Ni3PtS4 (Fmmm)

Ni3PtS4 was derived from PtS (P42/mmc) by replacing 75% of the Pt by Ni in an ordered pattern.

How was it computed?
Structure relaxed by r2SCAN in the program VASP. Relaxed separately: PBEsol (VASP) and the machine-learned potential PET-OMat-S.

Computing times, on virtual CPUs of a shared Intel Xeon server
Method | k-points | One run
r2SCAN (VASP) | 9×9×9 | not given
PBEsol (VASP) | 9×9×9 | not given
TASK (VASP) | 9×9×9 | not given
PET-OMat-S | n/a | under 1 s on 1 CPU
PBEsol+DMFT (w2dynamics) | 8×8×8 | 13 min on 8 CPUs
One run is the wall time to compute the 8-atom cell from scratch, at fixed geometry with those k-points, plus any analysis of its bands, orbitals and charges, which differs between methods. DMFT's k-points and times are for primitive cells, which can have fewer atoms, and one run covers its bands and all the iterations of its loop.

The properties listed below are for a state with no moment on Ni. The formation energy's elemental references include the S8 molecule. The density of states is a broadened average over interpolated bands, and can be 20% or more from the value at the Fermi level itself.

Where are the atoms?
The crystal is orthorhombic (Fmmm). Its primitive cell in POSCAR format:
Ni3PtS4
1.0
-3.403 3.2761 0
-3.403 -3.2761 0
3.403 0 5.8758
S Ni Pt
4 3 1
Direct
0.1317 0.1317 0.2456
0.6139 0.6139 0.2456
0.3861 0.3861 0.7544
0.8683 0.8683 0.7544
0.25 0.75 0
0.75 0.25 0
0.5 0.5 0.5
0 0 0.5

What does the calculation predict?
Property | Method and value
Formation energy (eV/atom) | r2SCAN gives −0.471, PBEsol gives −0.397, PET-OMat-S gives −0.363
Volume per atom (Å³) | r2SCAN gives 16.38, PBEsol gives 16.02, PET-OMat-S gives 16.61
Bulk modulus (GPa) | PET-OMat-S gives 107
Density of states within 0.4 eV of E_F (states/eV per atom) | r2SCAN gives 0.36, PBEsol gives 0.48

It has no band gap in r2SCAN, and the states at the Fermi level are mainly Ni d. Dynamical mean-field theory (PBEsol+DMFT in w2dynamics; U = 8.5 eV and J = 0.93 eV on Ni d; a static U of 3 eV on S p) describes the paramagnet at 600 K. Such results depend on U and J, and some true Mott insulators stay metals. The paramagnet is a Fermi liquid. It has a mass enhancement of 1.6 and no large unscreened d moment.

What is known of its stability?
At 0 K, PET-OMat-S finds no imaginary vibration in a supercell of 64 atoms. Its r2SCAN energy of mixing from PtS and NiS in the P42/mmc structure is +6 meV/atom.